Crystal record: CaV2O6 (C2/c)

The starting structure is a calculated one from the Alexandria database (agm005678214).

HSE06: hybrid DFT (our DFT code), gave the structure
r2SCAN: meta-GGA DFT (our DFT code), relaxed for itself
PET-OMAD-S+D3(BJ): machine-learned potential, relaxed for itself
HSE12: hybrid DFT (our DFT code), at the HSE06 geometry

Computing times, on virtual CPUs of a shared AMD EPYC server
Method | k-points | One run
HSE06 (our DFT code) | 3×3×4 | 94 s on 2 CPUs
HSE06 (VASP) | 2×2×3 | not given
r2SCAN (our DFT code) | 3×3×4 | 62 s on 1 CPU
r2SCAN (our DFT code, second run) | 3×3×4 | 28 s on 1 CPU
HSE12 (our DFT code) | 2×2×3 | 89 s on 1 CPU
PET-OMAD-S+D3(BJ) | n/a | under 1 s on 1 CPU
One run is the wall time to compute the 18-atom cell from scratch, at fixed geometry with those k-points, plus any analysis of its bands, orbitals and charges, which differs between methods. Semilocal runs correct the energies, forces and stresses of HSE06 (VASP) and HSE12 (our DFT code) for a coarse k-mesh, and a single run's time leaves them out.

HSE12 is a refit of the screened hybrid HSE06, with more exact exchange.

The crystal is monoclinic, C2/c (No. 15), with a = 10.593 Å, b = 9.888 Å, c = 5.909 Å, β = 109.6°. Its sites are O 8f (0.1321, 0.066, 0.152), 8f (0.3576, 0.001, 0.044), 8f (0.3453, 0.235, 0.284); Ca 4e (0, 0.109, 3/4); V 8f (0.2982, 0.078, 0.259). Ca has 6 O at 2.31 to 2.42 Å; V has 4 O at 1.62 to 1.77 Å.

At 0 K, PBEsol in our DFT code finds no imaginary vibration at the zone centre.

Property | Method and value
Band gap (eV) | HSE06 gives 4.83, r2SCAN gives 3.52, HSE12 gives 5.32
Formation energy (eV/atom) | HSE06 gives −2.704, r2SCAN gives −2.811
Volume per atom (Å³) | HSE06 gives 16.19, r2SCAN gives 15.98, PET-OMAD-S+D3(BJ) gives 15.38
Bulk modulus (GPa) | PET-OMAD-S+D3(BJ) gives 34
Harmonic-mean electron mass (m_e) | r2SCAN gives 2.518, HSE12 gives 2.334
Harmonic-mean hole mass (m_e) | HSE12 gives 3.02
Shear modulus (GPa) | PET-OMAD-S+D3(BJ) gives 18
Debye temperature from elasticity (K) | PET-OMAD-S+D3(BJ) gives 331

In HSE06 the gap is indirect; the valence edge is mainly O p.

A sample of this composition has been made, with a cell that fits C2/m (Lakshminarasimhan et al., 2022).